Relaxed structures: LaAuAsH

In LaAuAsH, a fraction x of the As atoms was replaced by P. Every composition used one cell of 12 atoms with 3 of these sites, and the atoms and the lattice relaxed.

LaAuAsH (P3m1), relaxed in r2SCAN (VASP):
{"group": "P3m1", "cell": {"a": 4.367, "c": 4.553}, "sites": [["As", "1c", "2/3", "1/3", 0.3956], ["Au", "1b", "1/3", "2/3", 0.5446], ["H", "1b", "1/3", "2/3", 0.9331], ["La", "1a", 0, 0, 0.9999]]}

LaAuAsH (P3m1), relaxed in vdW-DF2 (VASP):
{"group": "P3m1", "cell": {"a": 4.531, "c": 4.789}, "sites": [["As", "1c", "2/3", "1/3", 0.6274], ["Au", "1b", "1/3", "2/3", 0.4396], ["H", "1b", "1/3", "2/3", 0.0667], ["La", "1a", 0, 0, 0.9932]]}

LaAuAsH (P3m1), relaxed in PBEsol+D3(BJ) (Quantum ESPRESSO):
{"group": "P3m1", "cell": {"a": 4.312, "c": 4.29}, "sites": [["As", "1c", "2/3", "1/3", 0.4028], ["Au", "1b", "1/3", "2/3", 0.5323], ["H", "1b", "1/3", "2/3", 0.953], ["La", "1a", 0, 0, 0.985]]}

LaAuAsH (P3m1), relaxed in r2SCAN+rVV10 (VASP):
{"group": "P3m1", "cell": {"a": 4.358, "c": 4.52}, "sites": [["As", "1c", "2/3", "1/3", 0.3965], ["Au", "1b", "1/3", "2/3", 0.5433], ["H", "1b", "1/3", "2/3", 0.9355], ["La", "1a", 0, 0, 0.9978]]}

La3Au3As2PH3 (R3), relaxed in PBEsol (VASP):
{"group": "R3", "cell": {"a": 7.439, "c": 13.317}, "sites": [["As", "3a", 0, 0, 0.1339], ["As", "3a", 0, 0, 0.4715], ["Au", "9b", 0.002, 0.6833, 0.8449], ["H", "9b", 0.0016, 0.6636, 0.646], ["La", "9b", 0.0072, 0.3368, 0.333], ["P", "3a", 0, 0, 0.796]]}

La3Au3As2PH3 (R3), relaxed in vdW-DF2 (VASP):
{"group": "R3", "cell": {"a": 7.778, "c": 14.346}, "sites": [["As", "3a", 0, 0, 0.1262], ["As", "3a", 0, 0, 0.4643], ["Au", "9b", 0.0042, 0.6931, 0.8514], ["H", "9b", 0.0005, 0.6715, 0.3094], ["La", "9b", 0.0073, 0.3366, 0.3377], ["P", "3a", 0, 0, 0.7868]]}

La3Au3As2PH3 (R3), relaxed in PBEsol+D3(BJ) (Quantum ESPRESSO):
{"group": "R3", "cell": {"a": 7.394, "c": 12.888}, "sites": [["As", "3a", 0, 0, 0.4702], ["As", "3a", 0, 0, 0.8075], ["Au", "9b", 0.0017, 0.6821, 0.1752], ["H", "9b", 0.0014, 0.6642, 0.9833], ["La", "9b", 0.0065, 0.3361, 0.6626], ["P", "3a", 0, 0, 0.1323]]}

La3Au3As2PH3 (R3), relaxed in r2SCAN+rVV10 (VASP):
{"group": "R3", "cell": {"a": 7.479, "c": 13.562}, "sites": [["As", "3a", 0, 0, 0.4676], ["As", "3a", 0, 0, 0.8051], ["Au", "9b", 0.0023, 0.6851, 0.1792], ["H", "9b", 0.0008, 0.6633, 0.9775], ["La", "9b", 0.0074, 0.3368, 0.667], ["P", "3a", 0, 0, 0.1293]]}

La3Au3AsP2H3 (R3), relaxed in PBEsol (VASP):
{"group": "R3", "cell": {"a": 7.363, "c": 13.339}, "sites": [["As", "3a", 0, 0, 0.1393], ["Au", "9b", 0.0162, 0.6815, 0.5101], ["H", "9b", 0.0046, 0.668, 0.645], ["La", "9b", 0.003, 0.3299, 0.3344], ["P", "3a", 0, 0, 0.4679], ["P", "3a", 0, 0, 0.7973]]}

LaAuPH (P3m1), relaxed in r2SCAN (VASP):
{"group": "P3m1", "cell": {"a": 4.242, "c": 4.562}, "sites": [["Au", "1b", "1/3", "2/3", 0.47], ["H", "1b", "1/3", "2/3", 0.075], ["La", "1a", 0, 0, 0.987], ["P", "1c", "2/3", "1/3", 0.5949]]}

LaAuPH (P3m1), relaxed in PBEsol (VASP):
{"group": "P3m1", "cell": {"a": 4.209, "c": 4.448}, "sites": [["Au", "1b", "1/3", "2/3", 0.5267], ["H", "1b", "1/3", "2/3", 0.9327], ["La", "1a", 0, 0, 0.0079], ["P", "1c", "2/3", "1/3", 0.4059]]}

LaAuPH (P3m1), relaxed in r2SCAN+rVV10 (VASP):
{"group": "P3m1", "cell": {"a": 4.233, "c": 4.528}, "sites": [["Au", "1b", "1/3", "2/3", 0.4712], ["H", "1b", "1/3", "2/3", 0.0723], ["La", "1a", 0, 0, 0.9901], ["P", "1c", "2/3", "1/3", 0.5933]]}
